Relaxed structures: Mo3CrN4

Biaxial strain was applied to Mo3CrN4 in the (001) plane. Positive strain is tensile. Indices refer to the conventional cell of the ordered crystal (P2/m). On the hexagonal axes of the simpler crystal in which Cr and Mo aren't told apart, (001) is of the type {0001}. The atoms and the rest of the lattice relaxed, so that the only stress is the imposed one.

Mo3CrN4 (P2/m), unstable to distortion according to a learned potential, relaxed in PBEsol (VASP) (doubtful):
{"group": "P2/m", "cell": {"a": 4.844, "b": 2.804, "c": 5.513, "beta": 90.05}, "sites": [["Cr", "1a", 0, 0, 0], ["Mo", "1c", 0, 0, 0.5], ["Mo", "1e", 0.5, 0.5, 0], ["Mo", "1h", 0.5, 0.5, 0.5], ["N", "2m", 0.3279, 0, 0.2441], ["N", "2n", 0.1607, 0.5, 0.7614]]}

Mo3CrN4 (P2/m), +1% biaxial strain in the (001) plane, relaxed in PBEsol (VASP) (doubtful):
{"group": "P2/m", "cell": {"a": 4.892, "b": 2.832, "c": 5.484, "beta": 90.05}, "sites": [["Cr", "1a", 0, 0, 0], ["Mo", "1c", 0, 0, 0.5], ["Mo", "1e", 0.5, 0.5, 0], ["Mo", "1h", 0.5, 0.5, 0.5], ["N", "2m", 0.3279, 0, 0.2441], ["N", "2n", 0.1608, 0.5, 0.7613]]}

Mo3CrN4 (P2/m), +2% biaxial strain in the (001) plane, relaxed in PBEsol (VASP) (doubtful):
{"group": "P2/m", "cell": {"a": 4.94, "b": 2.86, "c": 5.455, "beta": 90.06}, "sites": [["Cr", "1a", 0, 0, 0], ["Mo", "1c", 0, 0, 0.5], ["Mo", "1e", 0.5, 0.5, 0], ["Mo", "1h", 0.5, 0.5, 0.5], ["N", "2m", 0.3278, 0, 0.2441], ["N", "2n", 0.1608, 0.5, 0.7611]]}

Mo3CrN4 (P2/m), +3% biaxial strain in the (001) plane, relaxed in PBEsol (VASP) (doubtful):
{"group": "P2/m", "cell": {"a": 4.989, "b": 2.888, "c": 5.426, "beta": 90.06}, "sites": [["Cr", "1a", 0, 0, 0], ["Mo", "1c", 0, 0, 0.5], ["Mo", "1e", 0.5, 0.5, 0], ["Mo", "1h", 0.5, 0.5, 0.5], ["N", "2m", 0.3277, 0, 0.2441], ["N", "2n", 0.1608, 0.5, 0.761]]}

Mo3CrN4 (P2/m), +3% biaxial strain in the (001) plane, other dimensions held, relaxed in PBEsol (VASP) (doubtful):
{"group": "P2/m", "cell": {"a": 4.989, "b": 2.888, "c": 5.513, "beta": 90.05}, "sites": [["Cr", "1a", 0, 0, 0], ["Mo", "1c", 0, 0, 0.5], ["Mo", "1e", 0.5, 0.5, 0], ["Mo", "1h", 0.5, 0.5, 0.5], ["N", "2m", 0.3285, 0, 0.2443], ["N", "2n", 0.1616, 0.5, 0.7606]]}
